Relaxed structures: ZrMo2N3

One point defect at a time was put into ZrMo2N3: N vacancy; Mo-on-Zr antisite; Mo vacancy. The perfect cell has 36 atoms. Its lattice was held, and the atoms relaxed.

A neutral N vacancy in ZrMo2N3 (P63/mcm), 36-atom cell, relaxed in r2SCAN:
35
Lattice="2.5363 -4.393 -5.7618 -5.0726 0 -5.7618 2.5363 4.393 -5.7618" pbc="T T T"
Zr -0.001 0 -14.392
N -1.706 -2.896 -12.969
N 0.886 -1.504 -12.961
N -1.735 0 -12.96
N 0.886 1.504 -12.961
N -1.706 2.896 -12.969
Zr 0.003 0 -11.525
N -0.876 -1.507 -10.082
N 1.741 0 -10.103
N -0.876 1.507 -10.082
Mo 0.016 -2.92 -8.647
Mo 2.528 -1.462 -8.633
Mo -2.547 -1.431 -8.644
Zr 0.001 0 -8.645
Mo -2.547 1.431 -8.644
Mo 2.528 1.462 -8.633
Mo 0.016 2.92 -8.647
N 0.867 -1.515 -7.202
N -1.731 0 -7.201
N 0.867 1.515 -7.202
Mo 0.015 -2.932 -5.763
Mo 2.536 -1.48 -5.766
Mo -2.547 -1.444 -5.763
Zr -0.005 0 -5.772
Mo -2.547 1.444 -5.763
Mo 2.536 1.48 -5.766
Mo 0.015 2.932 -5.763
Zr -5.042 0 -5.735
N 1.679 -2.88 -4.307
N -0.869 -1.516 -4.335
N -3.339 0 -4.29
N 1.721 0 -4.334
N -0.869 1.516 -4.335
N 1.679 2.88 -4.307
Zr 0.024 0 -2.904

A neutral N vacancy in ZrMo2N3 (P63/mcm), 36-atom cell, relaxed in PBEsol:
35
Lattice="2.5164 -4.3585 -5.731 -5.0328 0 -5.731 2.5164 4.3585 -5.731" pbc="T T T"
Zr 0.003 0 -14.319
N -1.683 -2.864 -12.895
N 0.887 -1.5 -12.895
N -1.73 0 -12.896
N 0.887 1.5 -12.895
N -1.683 2.864 -12.895
Mo -2.513 -1.457 -11.466
Zr 0.006 0 -11.465
Mo -2.513 1.457 -11.466
N -0.874 -1.504 -10.027
N 1.743 0 -10.047
N -0.874 1.504 -10.027
Mo 0.004 -2.882 -8.607
Mo 2.511 -1.455 -8.588
Mo -2.525 -1.432 -8.596
Zr 0.002 0 -8.597
Mo -2.525 1.432 -8.596
Mo 2.511 1.455 -8.588
Mo 0.004 2.882 -8.607
N 0.867 -1.516 -7.163
N -1.729 0 -7.161
N 0.867 1.516 -7.163
Mo -0.001 -2.893 -5.725
Mo -2.522 -1.444 -5.735
Zr -5.009 0 -5.709
Zr -0.003 0 -5.739
Mo -2.522 1.444 -5.735
Mo -0.001 2.893 -5.725
N 1.659 -2.848 -4.293
N -0.867 -1.512 -4.305
N -3.299 0 -4.275
N 1.719 0 -4.302
N -0.867 1.512 -4.305
N 1.659 2.848 -4.293
Zr 0.017 0 -2.882

A neutral Mo-on-Zr antisite in ZrMo2N3 (P63/mcm), 36-atom cell, relaxed in r2SCAN:
{"group": "R-3m", "cell": {"a": 8.786, "c": 17.285}, "sites": [["Mo", "3b", 0, 0, 0.5], ["Mo", "18f", 0, 0.3329, 0], ["Mo", "18g", 0, 0.3198, 0.5], ["N", "18h", 0.1041, 0.552, 0.5808], ["N", "18h", 0.105, 0.5525, 0.9164], ["N", "18h", 0.1093, 0.5547, 0.2504], ["Zr", "3a", 0, 0, 0], ["Zr", "6c", 0, 0, 0.1664], ["Zr", "6c", 0, 0, 0.3327]]}

A neutral Mo-on-Zr antisite in ZrMo2N3 (P63/mcm), 36-atom cell, relaxed in PBEsol:
{"group": "R-3m", "cell": {"a": 8.717, "c": 17.193}, "sites": [["Mo", "3b", 0, 0, 0.5], ["Mo", "18f", 0, 0.3342, 0], ["Mo", "18g", 0, 0.3238, 0.5], ["N", "18h", 0.1028, 0.5514, 0.5821], ["N", "18h", 0.1042, 0.5521, 0.9164], ["N", "18h", 0.1082, 0.5541, 0.2495], ["Zr", "3a", 0, 0, 0], ["Zr", "6c", 0, 0, 0.1664], ["Zr", "6c", 0, 0, 0.3331]]}

A neutral Mo vacancy in ZrMo2N3 (P63/mcm), 36-atom cell, relaxed in r2SCAN:
{"group": "R32", "cell": {"a": 8.786, "c": 17.285}, "sites": [["Mo", "3b", 0, 0, 0.5], ["Mo", "6c", 0, 0, 0.1596], ["Mo", "6c", 0, 0, 0.3321], ["Mo", "9d", 0, 0.3483, 0], ["Mo", "9e", 0, 0.3362, 0.5], ["N", "18f", 0.102, 0.5392, 0.7511], ["N", "18f", 0.1047, 0.22, 0.7499], ["N", "18f", 0.1092, 0.8906, 0.4166], ["Zr", "9d", 0, 0.6852, 0], ["Zr", "9e", 0, 0.6651, 0.5]]}

A neutral Mo vacancy in ZrMo2N3 (P63/mcm), 36-atom cell, relaxed in PBEsol:
{"group": "R32", "cell": {"a": 8.717, "c": 17.193}, "sites": [["Mo", "3b", 0, 0, 0.5], ["Mo", "6c", 0, 0, 0.1596], ["Mo", "6c", 0, 0, 0.332], ["Mo", "9d", 0, 0.345, 0], ["Mo", "9e", 0, 0.335, 0.5], ["N", "18f", 0.1025, 0.2295, 0.0841], ["N", "18f", 0.1034, 0.2193, 0.7502], ["N", "18f", 0.1075, 0.2176, 0.4165], ["Zr", "9d", 0, 0.6821, 0], ["Zr", "9e", 0, 0.6655, 0.5]]}
